Ti2TaMoGeSi (P4mm)

Ti2TaMoGeSi was derived from Ti2Ta2GeSi (P4mm) by making a 1 + 1 superlattice of Ta and Mo (100) planes.

We optimised the atoms and lattice with plane-wave r2SCAN in VASP, keeping the symmetry. We then ran the hybrid HSE06 (VASP) on the result. For comparison we relaxed it with PBEsol (VASP) and the machine-learned potential SevenNet-l3i5.

Computing times, on virtual CPUs of a shared Intel Xeon server
Method | k-points | One run
r2SCAN (VASP) | 10×10×5 | not given
r2SCAN (GPAW) | 10×10×5 | 78 s on 8 CPUs
PBEsol (VASP) | 10×10×5 | not given
r2SCAN+rVV10 (VASP) | 10×10×5 | not given
HSE06 (VASP) | 10×10×6 | not given
SevenNet-l3i5 | n/a | under 1 s on 1 CPU
One run is the wall time to compute the 6-atom cell from scratch, at fixed geometry with those k-points, plus any analysis of its bands, orbitals and charges, which differs between methods. HSE06 (VASP) takes its exact exchange from every second k-point along each axis.

HSE06 tends to make a metal's bands too wide and its moments too large, so a GGA is often nearer to measurement. The density of states is a broadened average over interpolated bands, and can be 20% or more from the value at the Fermi level itself.

The crystal is tetragonal (P4mm). Its primitive cell in JSON:
{"lattice_angstrom": [[-3.5791, 0.0, 0.0], [0.0, 0.0, -3.5791], [0.0, -7.2392, 0.0]], "species": ["Si", "Ti", "Ti", "Ge", "Mo", "Ta"], "fractional": [[0.5, 0.5, 0.2615], [0.0, 0.5, 0.9992], [0.5, 0.0, 0.9992], [0.0, 0.0, 0.7279], [0.0, 0.0, 0.3582], [0.5, 0.5, 0.623]]}

Method | Formation energy (eV/atom) | Volume per atom (Å³) | Density of states within 0.4 eV of E_F (states/eV per atom)
r2SCAN | −0.404 | 15.46 | 0.62
HSE06 | n/a | n/a | 0.45
PBEsol | −0.439 | 15.14 | 0.67
SevenNet-l3i5 | −0.457 | 15.50 | n/a

It has no band gap in r2SCAN, and the states at the Fermi level are mainly Ti d and Mo d. It has none in HSE06 either.

At 0 K, SevenNet-l3i5 finds almost no stiffness against one strain.